ScIn3AlN5 (Imm2)

The starting structure is that of InN (F-43m), with 1/5 of the In replaced by Al and 1/5 of the In replaced by Sc in one ordered arrangement.

VASP relaxed the cell in r2SCAN, with PBE PAW potentials (N, Al, Sc_sv, In_d), a 520 eV cutoff, Gaussian smearing of 0.02 eV. That geometry also served for the hybrid HSE06 (VASP). A copy was also relaxed with PBEsol (Quantum ESPRESSO).

Computing times, on virtual CPUs of a shared AMD EPYC server
Method | k-points | One run
r2SCAN (VASP) | 7×7×7 | not given
PBEsol (Quantum ESPRESSO) | 7×7×7 | 3.6 min on 8 CPUs
HSE03 (VASP) | 4×4×4 | not given
HSE06 (VASP) | 4×4×4 | not given
One run is the wall time to compute the 10-atom cell from scratch, at fixed geometry with those k-points, plus any analysis of its bands, orbitals and charges, which differs between methods.

The crystal is orthorhombic (Imm2). Its primitive cell in extended XYZ format, in Å:
10
Lattice="0 -3.4369 0 -3.4387 0 0 1.7194 -1.7184 -12.0559" pbc="T T T"
N -1.719 -3.437 -8.671
N 0 -1.718 -6.061
N -1.719 -3.437 -3.47
N 0 -1.718 -0.865
N 0 -1.718 -11.077
Al -1.719 -1.718 -12.005
Sc 0 -3.437 -9.865
In -1.719 -1.718 -7.358
In 0 -3.437 -4.764
In -1.719 -1.718 -2.17

Sc has 4 N at 2.09 to 2.10 Å; Al has 4 N at 1.95 Å; In has 4 N at 2.15 to 2.16 Å.

Property | Method and value
Band gap (eV) | r2SCAN gives 0.87, HSE06 gives 1.52, PBEsol gives 0.52
Formation energy (eV/atom) | r2SCAN gives −0.721, PBEsol gives −0.613
Volume per atom (Å³) | r2SCAN gives 14.25, PBEsol gives 14.06
Harmonic-mean electron mass (m_e) | r2SCAN gives 0.156, PBEsol gives 0.122
Harmonic-mean hole mass (m_e) | r2SCAN gives 0.73, PBEsol gives 0.69

In r2SCAN the gap is indirect; the valence edge is mainly N p; the conduction edge is mainly N s and In s.

At 0 K, PBEsol in the program VASP finds no imaginary vibration at the zone centre.